Relaxed structures: NaNbO3

One point defect at a time was put into NaNbO3: Na vacancy; Nb vacancy. The perfect cell has 40 atoms. Its lattice was held, and the atoms relaxed.

A neutral Na vacancy in NaNbO3 (R-3), 40-atom cell, spin-polarized, relaxed in PBEsol (VASP):
{"group": "R3", "cell": {"a": 10.661, "c": 15.605}, "sites": [["Na", "3a", 0, 0, 0.643], ["Na", "9b", 0.168, 0.3362, 0.6922], ["Na", "9b", 0.1753, 0.8245, 0.9756], ["Nb", "3a", 0, 0, 0.1529], ["Nb", "3a", 0, 0, 0.8532], ["Nb", "9b", 0.1667, 0.829, 0.1821], ["Nb", "9b", 0.1674, 0.3351, 0.4828], ["O", "9b", 0.0057, 0.1974, 0.5713], ["O", "9b", 0.0073, 0.7016, 0.5735], ["O", "9b", 0.0299, 0.1638, 0.2353], ["O", "9b", 0.0321, 0.3608, 0.0946], ["O", "9b", 0.0341, 0.8623, 0.0941], ["O", "9b", 0.1309, 0.6724, 0.0938], ["O", "9b", 0.1586, 0.1341, 0.7631], ["O", "9b", 0.1729, 0.0298, 0.9058]]}
